Crystal record: La2SeSO2 (Cmc21)

La2SeSO2 was built from LaSO (Cmce) by replacing 50% of the S by Se in an ordered pattern.

Method
VASP relaxed the cell in PBEsol, with PBE PAW potentials (O, S, Se, La), a 520 eV cutoff, Gaussian smearing of 0.02 eV, at least 30 steps in each loop of a response to a field. That geometry also served for the hybrid HSE06@PBE (GPAW) and r2SCAN (VASP). A copy was also relaxed with the machine-learned potential SevenNet-l3i5.

Computing times, on virtual CPUs of a shared Intel Xeon server
Method | k-points | One run
PBEsol (VASP) | 5×5×5 | not given
r2SCAN (VASP) | 5×5×5 | not given
HSE06@PBE (GPAW) | 3×3×3 | 5.9 min on 6 CPUs
SevenNet-l3i5 | n/a | under 1 s on 1 CPU
One run is the wall time to compute the 12-atom cell from scratch, at fixed geometry with those k-points, plus any analysis of its bands, orbitals and charges, which differs between methods.

The formation energy's elemental references include the S8 molecule.

Structure
{"space_group": "Cmc21 (No. 36)", "abc_angstrom": [13.325, 5.936, 5.927], "angles": [90, 90, 90], "sites": [["O", "8b", 0.2505, 0.495, 0.2563], ["Se", "4a", 0, 0.1229, 0.1227], ["S", "4a", 0, 0.6073, 0.3528], ["La", "8b", 0.3368, 0.2445, 0.006]]}

La has 4 O at 2.36 to 2.43 Å.

Stability
At 0 K, SevenNet-l3i5 finds no imaginary vibration in a supercell of 24 atoms. Its PBEsol energy of mixing from LaSO and LaSeO in the Cmce structure is +4 meV/atom.

Properties
Property | Method and value
Band gap (eV) | PBEsol gives 0.85, HSE06@PBE gives 1.75, r2SCAN gives 1.21
Formation energy (eV/atom) | PBEsol gives −2.694, SevenNet-l3i5 gives −2.641
Volume per atom (Å³) | PBEsol gives 19.53, SevenNet-l3i5 gives 20.32
Bulk modulus (GPa) | SevenNet-l3i5 gives 81
Harmonic-mean electron mass (m_e) | r2SCAN gives 0.506

In PBEsol the gap is indirect; the valence edge is mainly S p and Se p; the conduction edge is mainly S p and Se p.